Relaxed structures: Mn

Films of Mn were cut with (001) or (010) faces. Each has the bulk's composition, and bare surfaces. The in-plane lattice was held at the bulk's, and all atoms relaxed.

Mn (Cmcm), relaxed in r2SCAN:
{"group": "Cmcm", "cell": {"a": 2.444, "b": 9.168, "c": 7.469}, "sites": [["Mn", "4c", 0, 0.0187, 0.75], ["Mn", "4c", 0, 0.2467, 0.25], ["Mn", "8f", 0, 0.3751, 0.5154]]}

The (001) surface of Mn (Cmcm), 13.1 Å film, relaxed in r2SCAN (doubtful):
14
Lattice="2.4437 0 0 -1.2219 4.5841 0 0 0 24.2053" pbc="T T F"
Mn 1.222 2.364 6.454
Mn 0 0.024 6.621
Mn 0 3.405 8.292
Mn 1.222 1.213 8.38
Mn 0 2.25 10.24
Mn 1.222 4.459 10.196
Mn 1.222 1.143 12.027
Mn 0 3.441 12.178
Mn 0 0.125 14.009
Mn 1.222 2.334 13.965
Mn 0 3.371 15.825
Mn 1.222 1.179 15.913
Mn 1.222 4.56 17.584
Mn 0 2.22 17.752

The (001) surface of Mn (Cmcm), 13.1 Å film, relaxed in PBEsol (doubtful):
14
Lattice="2.4389 0 0 -1.2195 4.5514 0 0 0 24.2053" pbc="T T F"
Mn 1.219 2.341 6.45
Mn 0 0.08 6.64
Mn 0 3.369 8.276
Mn 1.219 1.208 8.411
Mn 0 2.236 10.245
Mn 1.219 4.404 10.197
Mn 1.219 1.139 12.009
Mn 0 3.412 12.197
Mn 0 0.148 14.008
Mn 1.219 2.315 13.96
Mn 0 3.344 15.794
Mn 1.219 1.183 15.929
Mn 1.219 4.472 17.566
Mn 0 2.21 17.756

The (010) surface of Mn (Cmcm), 13.7 Å film, relaxed in r2SCAN:
24
Lattice="7.4682 0 0 0 2.4437 0 0 0 26.3152" pbc="T T F"
Mn 1.867 0 6.687
Mn 3.81 1.222 7.579
Mn 7.393 1.222 7.579
Mn 5.601 0 8.478
Mn 1.867 1.222 8.655
Mn 0.086 0 9.741
Mn 3.648 0 9.741
Mn 5.601 1.222 10.658
Mn 1.867 1.222 11.055
Mn 3.865 0 12.018
Mn 7.337 0 12.018
Mn 5.601 1.222 13.132
Mn 1.867 0 13.183
Mn 0.131 1.222 14.297
Mn 3.603 1.222 14.297
Mn 5.601 0 15.26
Mn 1.867 0 15.657
Mn 3.82 1.222 16.574
Mn 7.382 1.222 16.574
Mn 5.601 0 17.66
Mn 1.867 1.222 17.837
Mn 0.076 0 18.737
Mn 3.659 0 18.737
Mn 5.601 1.222 19.628

The (010) surface of Mn (Cmcm), 13.7 Å film, relaxed in PBEsol:
24
Lattice="7.4701 0 0 0 2.4389 0 0 0 26.3152" pbc="T T F"
Mn 1.868 0 6.729
Mn 3.806 1.219 7.613
Mn 7.399 1.219 7.613
Mn 5.603 0 8.501
Mn 1.868 1.219 8.696
Mn 0.091 0 9.757
Mn 3.644 0 9.757
Mn 5.603 1.219 10.669
Mn 1.868 1.219 11.083
Mn 3.87 0 12.032
Mn 7.336 0 12.032
Mn 5.603 1.219 13.13
Mn 1.868 0 13.185
Mn 0.135 1.219 14.283
Mn 3.601 1.219 14.283
Mn 5.603 0 15.233
Mn 1.868 0 15.646
Mn 3.827 1.219 16.559
Mn 7.379 1.219 16.559
Mn 5.603 0 17.619
Mn 1.868 1.219 17.814
Mn 0.071 0 18.702
Mn 3.664 0 18.702
Mn 5.603 1.219 19.586
